Relaxed structures: Ti4Mo2AlSn

One point defect at a time was put into Ti4Mo2AlSn: Sn-on-Mo antisite; Al-on-Sn antisite; Ti-on-Sn antisite. The perfect cell has 32 atoms. Its lattice was held, and the atoms relaxed.

A neutral Sn-on-Mo antisite in Ti4Mo2AlSn (R-3m), 32-atom cell, relaxed in PBE (VASP):
{"group": "R3m", "cell": {"a": 9.083, "c": 22.317}, "sites": [["Al", "3a", 0, 0, 0.997], ["Al", "9b", 0.0082, 0.5041, 0.9988], ["Mo", "3a", 0, 0, 0.2513], ["Mo", "9b", 0.1671, 0.3341, 0.083], ["Mo", "9b", 0.1674, 0.3348, 0.584], ["Sn", "3a", 0, 0, 0.4977], ["Sn", "3a", 0, 0, 0.7461], ["Sn", "9b", 0.1725, 0.3449, 0.8364], ["Ti", "3a", 0, 0, 0.1194], ["Ti", "3a", 0, 0, 0.3729], ["Ti", "3a", 0, 0, 0.6224], ["Ti", "3a", 0, 0, 0.8763], ["Ti", "9b", 0.0011, 0.5006, 0.6284], ["Ti", "9b", 0.0012, 0.5006, 0.1239], ["Ti", "9b", 0.1693, 0.3386, 0.2119], ["Ti", "9b", 0.1712, 0.3423, 0.706]]}

A neutral Al-on-Sn antisite in Ti4Mo2AlSn (R-3m), 32-atom cell, relaxed in PBE (VASP):
{"group": "R-3m", "cell": {"a": 9.083, "c": 22.317}, "sites": [["Al", "3a", 0, 0, 0], ["Al", "3b", 0, 0, 0.5], ["Al", "9d", 0, 0.5, 0.5], ["Mo", "6c", 0, 0, 0.2495], ["Mo", "18h", 0.0008, 0.5004, 0.7504], ["Sn", "9e", 0, 0.5, 0], ["Ti", "6c", 0, 0, 0.1252], ["Ti", "6c", 0, 0, 0.3779], ["Ti", "18h", 0.0008, 0.5004, 0.8727], ["Ti", "18h", 0.0066, 0.5033, 0.6229]]}

A neutral Ti-on-Sn antisite in Ti4Mo2AlSn (R-3m), 32-atom cell, relaxed in PBE (VASP):
{"group": "R-3m", "cell": {"a": 9.083, "c": 22.317}, "sites": [["Al", "3b", 0, 0, 0.5], ["Al", "9d", 0, 0.5, 0.5], ["Mo", "6c", 0, 0, 0.2499], ["Mo", "18h", 0.0023, 0.5012, 0.2486], ["Sn", "9e", 0, 0.5, 0], ["Ti", "3a", 0, 0, 0], ["Ti", "6c", 0, 0, 0.1247], ["Ti", "6c", 0, 0, 0.3775], ["Ti", "18h", 0.0019, 0.5009, 0.8729], ["Ti", "18h", 0.0098, 0.5049, 0.6231]]}
